Crystal record: Sc4C3 (R-3m)

Sc4C3 was modelled from Al4C3 (R-3m) by replacing Al by Sc.

The geometry is from LDA (420 eV cutoff) under symmetry constraints. Single-point runs followed with the hybrid HSE06. Values from the machine-learned potential PET-OMat-S follow a separate relaxation.

Computing times, on virtual CPUs of a shared Intel Xeon (Granite Rapids) server
Method | k-points | One run
LDA | 12×12×12 | 97 s on 1 CPU
HSE06 | 7×7×7 | 2.7 min on 2 CPUs
PET-OMat-S | n/a | under 1 s on 1 CPU
One run is the wall time to compute the 7-atom cell from scratch, at fixed geometry with those k-points, plus any analysis of its bands, orbitals and charges, which differs between methods.

The HSE06 k-mesh misses a band edge, which was reached by a step of 0.11 eV along the LDA bands. The formation energy's elemental references include diamond-cubic C.

data_Sc4C3
_symmetry_space_group_name_H-M 'R-3m'
_symmetry_Int_Tables_number 166
_cell_length_a 3.697
_cell_length_b 3.697
_cell_length_c 27.019
_cell_angle_alpha 90
_cell_angle_beta 90
_cell_angle_gamma 120
loop_
_atom_site_label
_atom_site_fract_x
_atom_site_fract_y
_atom_site_fract_z
C1 0 0 0.2162
C2 0 0 0
Sc1 0 0 0.1274
Sc2 0 0 0.2942

Sc has 4 C at 2.11 to 2.40 Å.

Band gap (eV): LDA gives 0.14, HSE06 gives 0.87
Formation energy (eV/atom): LDA gives −0.344, PET-OMat-S gives −0.381
Volume per atom (Å³): LDA gives 15.23, PET-OMat-S gives 16.10
Bulk modulus (GPa): LDA gives 130, PET-OMat-S gives 118
Shear modulus (GPa): LDA gives 42, PET-OMat-S gives 40
Debye temperature from elasticity (K): LDA gives 476, PET-OMat-S gives 472
Highest TO phonon at Γ (cm⁻¹): LDA gives 619, PET-OMat-S gives 585

The LDA gap is so narrow that the bands may be crossed or inverted.

At 0 K, LDA finds no imaginary vibration at the zone centre.